Hexagonal Sm3FeGaS7 from first principles

The starting structure is Materials Project mp-1191750.

VASP relaxed the atoms and the lattice in PBE, with PBE PAW potentials (S, Fe_pv, Ga_d, Sm_3), a 520 eV cutoff, Gaussian smearing of 0.05 eV and 3×3×4 k-points along the computed cell's own vectors. The spins are collinear and spin–orbit coupling is left out, so no moment has an orbital part. An atom's moment is the part within a sphere round it, so the atoms' moments needn't add up to the cell's. In a test, such moments on V to Ni lay typically 0.2 to 0.4 μB from measured ordered moments. In a test, a search of spin orders like the one below ended with antiparallel spins for three in four known antiferromagnets, and with parallel ones for seven in eight ferromagnets.

Computing times, on virtual CPUs of a shared server
Method | k-points | Work | Runs | Total CPU time
PBE (VASP) | 3×3×4 | 1 cell of 24 atoms, relaxed | 5 | 3 h
A total includes any relaxation, mostly from another method's geometry, and further runs for band edges, spin states, other properties or references, whose cells and meshes can differ.

The 4f electrons of Sm are frozen in the core, as in Sm³⁺, so no computed moment includes theirs. By Hund's rules the free ion has 0.71 μB, from spin and orbit together, and a crystal's field can lower that. The PBE formation energy is against the pure elements, each relaxed by the same method. It includes the fitted corrections of Wang et al. (2021) that the Materials Project uses: −0.503 eV for each S. In a test on known compounds, such values lay typically 0.05 eV per atom from measured enthalpies, and over 0.18 in one case of ten. It doesn't show whether the crystal is stable against other compounds.

The crystal is hexagonal (P63). Its 24-atom cell in POSCAR format:
Sm3FeGaS7
1.0
9.7966 0 0
-4.8983 8.4841 0
0 0 6.1834
S Fe Ga Sm
14 2 2 6
Direct
0.5202 0.0892 0.551
0.5689 0.4798 0.551
0.9108 0.4311 0.551
0.4798 0.9108 0.051
0.4311 0.5202 0.051
0.0892 0.5689 0.051
0.3333 0.6667 0.5324
0.6667 0.3333 0.0324
0.0982 0.2323 0.7404
0.1341 0.9018 0.7404
0.7677 0.8659 0.7404
0.9018 0.7677 0.2404
0.8659 0.0982 0.2404
0.2323 0.1341 0.2404
0 0 0.5068
0 0 0.0068
0.3333 0.6667 0.8982
0.6667 0.3333 0.3982
0.3753 0.2213 0.8217
0.846 0.6247 0.8217
0.7787 0.154 0.8217
0.6247 0.7787 0.3217
0.154 0.3753 0.3217
0.2213 0.846 0.3217

Spin moments in μB, without the 4f electrons of Sm, in the same order of atoms:
PBE: 0.00 0.00 0.00 0.00 0.00 0.00 0.00 0.00 0.01 0.01 0.01 −0.01 −0.01 −0.01 3.06 −3.06 0.00 0.00 0.01 0.01 0.01 −0.01 −0.01 −0.01

Net spin moment of the 24-atom cell, without the 4f electrons of Sm: PBE gives 0.00 μB
Formation energy: PBE gives −1.768 eV/atom
Volume: PBE gives 21.41 Å³ per atom

In PBE the state given has antiparallel spins that cancel, and no gap or one of under 0.1 eV. Its spins started with sizes of 5 μB on Fe. The crystal was first relaxed from a start with parallel spins, and one other pattern of signs was then tried at that geometry. That lay 52 meV per atom of Fe below the first state, so it was relaxed in its turn and is the one given. The first had parallel spins, with a net moment of 8.00 μB for this cell. An order that wasn't tried may lie lower. The relaxation kept the symmetry of the atoms and their starting spins. Any distortions of under 0.02 Å were then averaged out.

The measured lattice constant a is 9.7474 Å (Rudyk, 2014; one of 2 reports), while PBE gives 9.797 Å. The measured lattice constant c is 6.0583 Å (Rudyk, 2014; one of 2 reports), while PBE gives 6.183 Å.